Relaxed structures: GaAl2

Films of GaAl2 with (001) faces were cut to different thicknesses. Each has the bulk's composition, and bare surfaces. Indices refer to the conventional cell of the ordered crystal (C2/c). On the cubic axes of the simpler crystal in which Al and Ga aren't told apart, (001) is of the type {111}. The in-plane lattice was held at the bulk's, and all atoms relaxed.

GaAl2 (C2/c), relaxed in PBEsol (GPAW):
{"group": "C2/c", "cell": {"a": 4.994, "b": 8.692, "c": 4.882, "beta": 109.06}, "sites": [["Al", "4e", 0, 0.2509, 0.25], ["Al", "4e", 0, 0.4188, 0.75], ["Ga", "4e", 0, 0.0873, 0.75]]}

The (001) surface of GaAl2 (C2/c), 4.6 Å film, relaxed in PBEsol (GPAW):
6
Lattice="5.0118 -0.0004 0 -2.4878 4.3303 0 0 0 15.3076" pbc="T T F"
Ga -1.266 3.68 6.41
Al 3.729 0.801 6.508
Al 1.242 2.235 6.508
Al 0.383 0.765 8.799
Al 0.382 3.661 8.799
Ga 2.89 2.217 8.898

The (001) surface of GaAl2 (C2/c), 6.9 Å film, relaxed in PBEsol (GPAW):
9
Lattice="5.0118 -0.0004 0 -2.4878 4.3303 0 0 0 17.6151" pbc="T T F"
Ga -1.272 3.723 6.363
Al 3.724 0.813 6.499
Al 1.21 2.262 6.495
Al 0.367 0.793 8.808
Ga 2.876 2.235 8.808
Al 0.374 3.677 8.808
Al 2.06 0.782 11.12
Al 2.075 3.683 11.116
Ga -0.416 2.232 11.252

The (001) surface of GaAl2 (C2/c), 9.2 Å film, relaxed in PBEsol (GPAW):
12
Lattice="5.0118 -0.0004 0 -2.4878 4.3303 0 0 0 19.9227" pbc="T T F"
Ga -1.281 3.747 6.367
Al 3.716 0.847 6.496
Al 1.199 2.293 6.503
Al 0.355 0.805 8.796
Ga 2.849 2.254 8.804
Al 0.365 3.713 8.798
Al 2.053 0.802 11.125
Ga -0.432 2.261 11.118
Al 2.063 3.71 11.127
Al 1.219 2.222 13.419
Al -1.299 3.668 13.426
Ga 3.699 0.768 13.555

The (001) surface of GaAl2 (C2/c), 11.5 Å film, relaxed in PBEsol (GPAW):
15
Lattice="5.0118 -0.0004 0 -2.4878 4.3303 0 0 0 22.2303" pbc="T T F"
Ga -1.303 3.757 6.282
Al 3.689 0.854 6.467
Al 1.183 2.305 6.462
Al 0.35 0.833 8.777
Ga 2.848 2.29 8.761
Al 0.351 3.729 8.778
Al 2.046 0.839 11.115
Ga -0.45 2.285 11.115
Al 2.052 3.722 11.115
Ga 3.703 0.801 13.47
Al 1.201 2.249 13.452
Al -1.301 3.708 13.454
Al 2.887 2.251 15.763
Al 0.39 3.685 15.769
Ga 0.392 0.806 15.948
